Relaxed structures: Pd3Cu2Ge

A uniaxial stress strained Pd3Cu2Ge along [010]. Positive strain is tensile. Indices refer to the conventional cell of the ordered crystal (Cmmm). The atoms and the rest of the lattice relaxed, so that the only stress is the imposed one.

Pd3Cu2Ge (Cmmm), relaxed in r2SCAN (our DFT code):
{"group": "Cmmm", "cell": {"a": 4.033, "b": 11.807, "c": 3.45}, "sites": [["Cu", "4j", 0, 0.174, 0.5], ["Ge", "2c", 0, 0.5, 0.5], ["Pd", "2a", 0, 0, 0], ["Pd", "4i", 0, 0.3376, 0]]}

Pd3Cu2Ge (Cmmm), relaxed in SOGGA (VASP):
{"group": "Cmmm", "cell": {"a": 3.977, "b": 11.669, "c": 3.436}, "sites": [["Cu", "4j", 0, 0.173, 0.5], ["Ge", "2c", 0, 0.5, 0.5], ["Pd", "2a", 0, 0, 0], ["Pd", "4i", 0, 0.3368, 0]]}

Pd3Cu2Ge (Cmmm), relaxed in r2SCAN+SOC (our DFT code):
{"group": "Cmmm", "cell": {"a": 4.033, "b": 11.801, "c": 3.451}, "sites": [["Cu", "4j", 0, 0.1739, 0.5], ["Ge", "2c", 0, 0.5, 0.5], ["Pd", "2a", 0, 0, 0], ["Pd", "4i", 0, 0.3375, 0]]}

Pd3Cu2Ge (Cmmm), relaxed in HSE06 (our DFT code):
{"group": "Cmmm", "cell": {"a": 4.09, "b": 11.937, "c": 3.398}, "sites": [["Cu", "4j", 0, 0.1748, 0.5], ["Ge", "2c", 0, 0.5, 0.5], ["Pd", "2a", 0, 0, 0], ["Pd", "4i", 0, 0.3404, 0]]}

Pd3Cu2Ge (Cmmm), relaxed in AM05 (SIESTA):
{"group": "Cmmm", "cell": {"a": 3.981, "b": 11.68, "c": 3.458}, "sites": [["Cu", "4j", 0, 0.1733, 0.5], ["Ge", "2c", 0, 0.5, 0.5], ["Pd", "2a", 0, 0, 0], ["Pd", "4i", 0, 0.3362, 0]]}

Pd3Cu2Ge (Cmmm), -1% uniaxial strain along [010], relaxed in r2SCAN (our DFT code):
{"group": "Cmmm", "cell": {"a": 4.038, "b": 11.689, "c": 3.473}, "sites": [["Cu", "4j", 0, 0.1737, 0.5], ["Ge", "2c", 0, 0.5, 0.5], ["Pd", "2a", 0, 0, 0], ["Pd", "4i", 0, 0.3374, 0]]}

Pd3Cu2Ge (Cmmm), -1% uniaxial strain along [010], relaxed in PBEsol (our DFT code):
{"group": "Cmmm", "cell": {"a": 4.001, "b": 11.598, "c": 3.469}, "sites": [["Cu", "4j", 0, 0.1732, 0.5], ["Ge", "2c", 0, 0.5, 0.5], ["Pd", "2a", 0, 0, 0], ["Pd", "4i", 0, 0.3369, 0]]}

Pd3Cu2Ge (Cmmm), -1% uniaxial strain along [010], relaxed in SOGGA (VASP):
{"group": "Cmmm", "cell": {"a": 3.982, "b": 11.552, "c": 3.46}, "sites": [["Cu", "4j", 0, 0.1727, 0.5], ["Ge", "2c", 0, 0.5, 0.5], ["Pd", "2a", 0, 0, 0], ["Pd", "4i", 0, 0.3367, 0]]}

Pd3Cu2Ge (Cmmm), -1% uniaxial strain along [010], relaxed in HSE06 (our DFT code):
{"group": "Cmmm", "cell": {"a": 4.094, "b": 11.817, "c": 3.422}, "sites": [["Cu", "4j", 0, 0.1744, 0.5], ["Ge", "2c", 0, 0.5, 0.5], ["Pd", "2a", 0, 0, 0], ["Pd", "4i", 0, 0.3402, 0]]}

Pd3Cu2Ge (Cmmm), -2% uniaxial strain along [010], relaxed in r2SCAN (our DFT code):
{"group": "Cmmm", "cell": {"a": 4.045, "b": 11.571, "c": 3.495}, "sites": [["Cu", "4j", 0, 0.1734, 0.5], ["Ge", "2c", 0, 0.5, 0.5], ["Pd", "2a", 0, 0, 0], ["Pd", "4i", 0, 0.3373, 0]]}

Pd3Cu2Ge (Cmmm), -2% uniaxial strain along [010], relaxed in PBEsol (our DFT code):
{"group": "Cmmm", "cell": {"a": 4.008, "b": 11.481, "c": 3.491}, "sites": [["Cu", "4j", 0, 0.1729, 0.5], ["Ge", "2c", 0, 0.5, 0.5], ["Pd", "2a", 0, 0, 0], ["Pd", "4i", 0, 0.3368, 0]]}

Pd3Cu2Ge (Cmmm), -2% uniaxial strain along [010], relaxed in SOGGA (VASP):
{"group": "Cmmm", "cell": {"a": 3.988, "b": 11.435, "c": 3.483}, "sites": [["Cu", "4j", 0, 0.1725, 0.5], ["Ge", "2c", 0, 0.5, 0.5], ["Pd", "2a", 0, 0, 0], ["Pd", "4i", 0, 0.3366, 0]]}

Pd3Cu2Ge (Cmmm), -2% uniaxial strain along [010], relaxed in HSE06 (our DFT code):
{"group": "Cmmm", "cell": {"a": 4.098, "b": 11.698, "c": 3.446}, "sites": [["Cu", "4j", 0, 0.1741, 0.5], ["Ge", "2c", 0, 0.5, 0.5], ["Pd", "2a", 0, 0, 0], ["Pd", "4i", 0, 0.34, 0]]}

Pd3Cu2Ge (Cmmm), -3% uniaxial strain along [010], relaxed in r2SCAN (our DFT code):
{"group": "Cmmm", "cell": {"a": 4.055, "b": 11.453, "c": 3.518}, "sites": [["Cu", "4j", 0, 0.1731, 0.5], ["Ge", "2c", 0, 0.5, 0.5], ["Pd", "2a", 0, 0, 0], ["Pd", "4i", 0, 0.3372, 0]]}

Pd3Cu2Ge (Cmmm), -3% uniaxial strain along [010], relaxed in PBEsol (our DFT code):
{"group": "Cmmm", "cell": {"a": 4.017, "b": 11.364, "c": 3.514}, "sites": [["Cu", "4j", 0, 0.1727, 0.5], ["Ge", "2c", 0, 0.5, 0.5], ["Pd", "2a", 0, 0, 0], ["Pd", "4i", 0, 0.3368, 0]]}

Pd3Cu2Ge (Cmmm), -3% uniaxial strain along [010], relaxed in SOGGA (VASP):
{"group": "Cmmm", "cell": {"a": 3.996, "b": 11.318, "c": 3.506}, "sites": [["Cu", "4j", 0, 0.1723, 0.5], ["Ge", "2c", 0, 0.5, 0.5], ["Pd", "2a", 0, 0, 0], ["Pd", "4i", 0, 0.3365, 0]]}

Pd3Cu2Ge (Cmmm), -3% uniaxial strain along [010], relaxed in r2SCAN+SOC (our DFT code):
{"group": "Cmmm", "cell": {"a": 4.055, "b": 11.447, "c": 3.52}, "sites": [["Cu", "4j", 0, 0.1731, 0.5], ["Ge", "2c", 0, 0.5, 0.5], ["Pd", "2a", 0, 0, 0], ["Pd", "4i", 0, 0.3372, 0]]}

Pd3Cu2Ge (Cmmm), -3% uniaxial strain along [010], relaxed in HSE06 (our DFT code):
{"group": "Cmmm", "cell": {"a": 4.105, "b": 11.578, "c": 3.47}, "sites": [["Cu", "4j", 0, 0.1738, 0.5], ["Ge", "2c", 0, 0.5, 0.5], ["Pd", "2a", 0, 0, 0], ["Pd", "4i", 0, 0.3398, 0]]}

Pd3Cu2Ge (Cmmm), -3% uniaxial strain along [010], relaxed in AM05 (SIESTA):
{"group": "Cmmm", "cell": {"a": 4.009, "b": 11.33, "c": 3.524}, "sites": [["Cu", "4j", 0, 0.1726, 0.5], ["Ge", "2c", 0, 0.5, 0.5], ["Pd", "2a", 0, 0, 0], ["Pd", "4i", 0, 0.336, 0]]}

Pd3Cu2Ge (Cmmm), -3% uniaxial strain along [010], other dimensions held, relaxed in r2SCAN (our DFT code):
{"group": "Cmmm", "cell": {"a": 4.033, "b": 11.453, "c": 3.45}, "sites": [["Cu", "4j", 0, 0.1729, 0.5], ["Ge", "2c", 0, 0.5, 0.5], ["Pd", "2a", 0, 0, 0], ["Pd", "4i", 0, 0.3371, 0]]}

Pd3Cu2Ge (Cmmm), -3% uniaxial strain along [010], other dimensions held, relaxed in PBEsol (our DFT code):
{"group": "Cmmm", "cell": {"a": 3.995, "b": 11.364, "c": 3.446}, "sites": [["Cu", "4j", 0, 0.1725, 0.5], ["Ge", "2c", 0, 0.5, 0.5], ["Pd", "2a", 0, 0, 0], ["Pd", "4i", 0, 0.3367, 0]]}

Pd3Cu2Ge (Cmmm), -3% uniaxial strain along [010], other dimensions held, relaxed in SOGGA (VASP):
{"group": "Cmmm", "cell": {"a": 3.977, "b": 11.318, "c": 3.436}, "sites": [["Cu", "4j", 0, 0.1722, 0.5], ["Ge", "2c", 0, 0.5, 0.5], ["Pd", "2a", 0, 0, 0], ["Pd", "4i", 0, 0.3364, 0]]}

Pd3Cu2Ge (Cmmm), -3% uniaxial strain along [010], other dimensions held, relaxed in HSE06 (our DFT code):
{"group": "Cmmm", "cell": {"a": 4.091, "b": 11.578, "c": 3.398}, "sites": [["Cu", "4j", 0, 0.1737, 0.5], ["Ge", "2c", 0, 0.5, 0.5], ["Pd", "2a", 0, 0, 0], ["Pd", "4i", 0, 0.3396, 0]]}
